Computed properties of WRuSiGe3 (Amm2)

This crystal was derived from WMoSiGe3 (Amm2; itself made from MoGe2 by substitution) by replacing Mo by Ru.

Structure relaxed by r2SCAN in our DFT code. Relaxed separately: PBEsol (our DFT code).

Computing times, on virtual CPUs of a shared AMD EPYC server
Method | k-points | One run
r2SCAN (our DFT code) | 9×10×10 | 1.7 min on 1 CPU
PBEsol (our DFT code) | 9×10×10 | 66 s on 1 CPU
MS-B86bl (VASP) | 9×10×10 | not given
LAK (VASP) | 9×10×10 | not given
HSE06 (our DFT code) | 7×8×8 | 2 min on 4 CPUs
One run is the wall time to compute the 6-atom cell from scratch, at fixed geometry with those k-points, plus any analysis of its bands, orbitals and charges, which differs between methods.

A machine-learned potential finds that this structure, once disturbed, distorts and gains at least 8 meV per atom. The plasma energy is the unscreened one, from the bands' slopes on the Fermi surface, which was sampled on a fine grid of its own, and not on the k-mesh. It is not the plasmon's energy, which is shifted by transitions between bands. Among metals that have been measured, Drude fits to optical data mostly come within 10% of such values for simple and noble metals. They are up to about 40% lower for transition metals and their compounds, and lower still for strongly correlated ones. The mean over directions is a root mean square. Spin-orbit coupling can matter with W: in tests on metals with 5d elements, it lowered the plasma energy by 5% typically and 17% at most. The product ρλ of resistivity and mean free path follows from the Fermi surface alone, which was sampled on a fine grid of its own, and not on the k-mesh. It assumes one mean free path λ for all electrons, and gives neither ρ nor λ by itself. The smaller it is, the less resistivity a thin film's or wire's surfaces add. As a guide to real films it is rough: among metals that have been measured, fits to resistivity against thickness match it for some, and are larger for most, at times tenfold. The mean over directions is a harmonic one. Spin-orbit coupling can matter with W: in tests on W and Pt, it raised ρλ by 10 to 25%.

data_WRuSiGe3
_symmetry_space_group_name_H-M 'Amm2'
_symmetry_Int_Tables_number 38
_cell_length_a 4.645
_cell_length_b 4.638
_cell_length_c 8.135
_cell_angle_alpha 90
_cell_angle_beta 90
_cell_angle_gamma 90
loop_
_atom_site_label
_atom_site_fract_x
_atom_site_fract_y
_atom_site_fract_z
Si1 0 0 0.6562
Ge1 0 0 0.3379
Ge2 0.5 0 0.166
Ge3 0.5 0 0.8341
Ru1 0 0 0.0016
W1 0.5 0 0.5043

At 0 K, PBEsol finds no imaginary vibration at the zone centre, though the machine-learned potential PET-OMat-S finds it unstable, with imaginary vibration at the zone centre (down to 72i cm⁻¹). In r2SCAN it is unstable against its elements.

Formation energy (eV/atom): r2SCAN gives 0.085, PBEsol gives −0.073
Volume per atom (Å³): r2SCAN gives 14.60, PBEsol gives 14.47
Drude plasma energy (mean over directions), in eV: r2SCAN gives 4.14, PBEsol gives 4.21
Resistivity times mean free path, ρλ (mean over directions), in 10⁻¹⁶ Ω m²: r2SCAN gives 11.8, PBEsol gives 11.2

It has no band gap in r2SCAN. It has none in HSE06 either.